Relaxed structures: TaTe4

A uniaxial stress strained TaTe4 along [001]. Positive strain is tensile. The atoms and the rest of the lattice relaxed, so that the only stress is the imposed one.

TaTe4 (P4/mcc), relaxed in vdW-DF3-opt1 (Quantum ESPRESSO):
{"group": "P4/mcc", "cell": {"a": 6.535, "c": 6.8}, "sites": [["Ta", "2a", 0, 0, 0.25], ["Te", "8m", 0.1444, 0.3247, 0]]}

TaTe4 (P4/mcc), relaxed in HSE06 (our DFT code):
{"group": "P4/mcc", "cell": {"a": 6.561, "c": 6.859}, "sites": [["Ta", "2a", 0, 0, 0.25], ["Te", "8m", 0.1391, 0.3236, 0]]}

TaTe4 (P4/mcc), relaxed in HISS+SOC (our DFT code):
{"group": "P4/mcc", "cell": {"a": 6.556, "c": 6.823}, "sites": [["Ta", "2a", 0, 0, 0.25], ["Te", "8m", 0.1383, 0.324, 0]]}

TaTe4 (P4/mcc), relaxed in optB88-vdW (CP2K):
{"group": "P4/mcc", "cell": {"a": 6.684, "c": 6.953}, "sites": [["Ta", "2a", 0, 0, 0.25], ["Te", "8m", 0.1425, 0.3228, 0]]}

TaTe4 (P4/mcc), -0.8% uniaxial strain along [001], relaxed in r2SCAN (our DFT code):
{"group": "P4/mcc", "cell": {"a": 6.623, "c": 6.86}, "sites": [["Ta", "2a", 0, 0, 0.25], ["Te", "8m", 0.1389, 0.3221, 0]]}

TaTe4 (P4/mcc), -0.8% uniaxial strain along [001], relaxed in PBEsol (our DFT code):
{"group": "P4/mcc", "cell": {"a": 6.513, "c": 6.73}, "sites": [["Ta", "2a", 0, 0, 0.25], ["Te", "8m", 0.1443, 0.3248, 0]]}

TaTe4 (P4/mcc), -0.8% uniaxial strain along [001], relaxed in HSE06 (our DFT code):
{"group": "P4/mcc", "cell": {"a": 6.565, "c": 6.804}, "sites": [["Ta", "2a", 0, 0, 0.25], ["Te", "8m", 0.1393, 0.3243, 0]]}

TaTe4 (P4/mcc), -0.8% uniaxial strain along [001], relaxed in HISS+SOC (our DFT code):
{"group": "P4/mcc", "cell": {"a": 6.559, "c": 6.768}, "sites": [["Ta", "2a", 0, 0, 0.25], ["Te", "8m", 0.1386, 0.3247, 0]]}

TaTe4 (P4/mcc), -0.8% uniaxial strain along [001], relaxed in optB88-vdW (CP2K):
{"group": "P4/mcc", "cell": {"a": 6.691, "c": 6.898}, "sites": [["Ta", "2a", 0, 0, 0.25], ["Te", "8m", 0.1427, 0.3233, 0]]}

TaTe4 (P4/mcc), +0.8% uniaxial strain along [001], relaxed in r2SCAN (our DFT code):
{"group": "P4/mcc", "cell": {"a": 6.613, "c": 6.97}, "sites": [["Ta", "2a", 0, 0, 0.25], ["Te", "8m", 0.1385, 0.3208, 0]]}

TaTe4 (P4/mcc), +0.8% uniaxial strain along [001], relaxed in PBEsol (our DFT code):
{"group": "P4/mcc", "cell": {"a": 6.503, "c": 6.838}, "sites": [["Ta", "2a", 0, 0, 0.25], ["Te", "8m", 0.1439, 0.3234, 0]]}

TaTe4 (P4/mcc), +0.8% uniaxial strain along [001], relaxed in HSE06 (our DFT code):
{"group": "P4/mcc", "cell": {"a": 6.557, "c": 6.913}, "sites": [["Ta", "2a", 0, 0, 0.25], ["Te", "8m", 0.1388, 0.323, 0]]}

TaTe4 (P4/mcc), +0.8% uniaxial strain along [001], relaxed in HISS+SOC (our DFT code):
{"group": "P4/mcc", "cell": {"a": 6.551, "c": 6.877}, "sites": [["Ta", "2a", 0, 0, 0.25], ["Te", "8m", 0.138, 0.3234, 0]]}

TaTe4 (P4/mcc), +0.8% uniaxial strain along [001], relaxed in optB88-vdW (CP2K):
{"group": "P4/mcc", "cell": {"a": 6.679, "c": 7.009}, "sites": [["Ta", "2a", 0, 0, 0.25], ["Te", "8m", 0.1424, 0.3222, 0]]}

TaTe4 (P4/mcc), +1.6% uniaxial strain along [001], relaxed in r2SCAN (our DFT code):
{"group": "P4/mcc", "cell": {"a": 6.608, "c": 7.026}, "sites": [["Ta", "2a", 0, 0, 0.25], ["Te", "8m", 0.1384, 0.3201, 0]]}

TaTe4 (P4/mcc), +1.6% uniaxial strain along [001], relaxed in PBEsol (our DFT code):
{"group": "P4/mcc", "cell": {"a": 6.498, "c": 6.892}, "sites": [["Ta", "2a", 0, 0, 0.25], ["Te", "8m", 0.1438, 0.3227, 0]]}

TaTe4 (P4/mcc), +1.6% uniaxial strain along [001], relaxed in LDA (GPAW):
{"group": "P4/mcc", "cell": {"a": 6.411, "c": 6.816}, "sites": [["Ta", "2a", 0, 0, 0.25], ["Te", "8m", 0.1461, 0.324, 0]]}

TaTe4 (P4/mcc), +1.6% uniaxial strain along [001], relaxed in vdW-DF3-opt1 (Quantum ESPRESSO):
{"group": "P4/mcc", "cell": {"a": 6.525, "c": 6.907}, "sites": [["Ta", "2a", 0, 0, 0.25], ["Te", "8m", 0.1442, 0.3234, 0]]}

TaTe4 (P4/mcc), +1.6% uniaxial strain along [001], relaxed in HSE06 (our DFT code):
{"group": "P4/mcc", "cell": {"a": 6.553, "c": 6.968}, "sites": [["Ta", "2a", 0, 0, 0.25], ["Te", "8m", 0.1386, 0.3223, 0]]}

TaTe4 (P4/mcc), +1.6% uniaxial strain along [001], relaxed in HISS+SOC (our DFT code):
{"group": "P4/mcc", "cell": {"a": 6.547, "c": 6.932}, "sites": [["Ta", "2a", 0, 0, 0.25], ["Te", "8m", 0.1377, 0.3227, 0]]}

TaTe4 (P4/mcc), +1.6% uniaxial strain along [001], relaxed in optB88-vdW (CP2K):
{"group": "P4/mcc", "cell": {"a": 6.673, "c": 7.065}, "sites": [["Ta", "2a", 0, 0, 0.25], ["Te", "8m", 0.1423, 0.3217, 0]]}

TaTe4 (P4/mcc), +1.6% uniaxial strain along [001], other dimensions held, relaxed in r2SCAN (our DFT code):
{"group": "P4/mcc", "cell": {"a": 6.618, "c": 7.026}, "sites": [["Ta", "2a", 0, 0, 0.25], ["Te", "8m", 0.138, 0.3199, 0]]}

TaTe4 (P4/mcc), +1.6% uniaxial strain along [001], other dimensions held, relaxed in PBEsol (our DFT code):
{"group": "P4/mcc", "cell": {"a": 6.508, "c": 6.892}, "sites": [["Ta", "2a", 0, 0, 0.25], ["Te", "8m", 0.1433, 0.3225, 0]]}

TaTe4 (P4/mcc), +1.6% uniaxial strain along [001], other dimensions held, relaxed in HSE06 (our DFT code):
{"group": "P4/mcc", "cell": {"a": 6.557, "c": 6.968}, "sites": [["Ta", "2a", 0, 0, 0.25], ["Te", "8m", 0.1384, 0.3222, 0]]}

TaTe4 (P4/mcc), +1.6% uniaxial strain along [001], other dimensions held, relaxed in HISS+SOC (our DFT code):
{"group": "P4/mcc", "cell": {"a": 6.55, "c": 6.932}, "sites": [["Ta", "2a", 0, 0, 0.25], ["Te", "8m", 0.1376, 0.3227, 0]]}

TaTe4 (P4/mcc), +1.6% uniaxial strain along [001], other dimensions held, relaxed in optB88-vdW (CP2K):
{"group": "P4/mcc", "cell": {"a": 6.685, "c": 7.065}, "sites": [["Ta", "2a", 0, 0, 0.25], ["Te", "8m", 0.1418, 0.3215, 0]]}
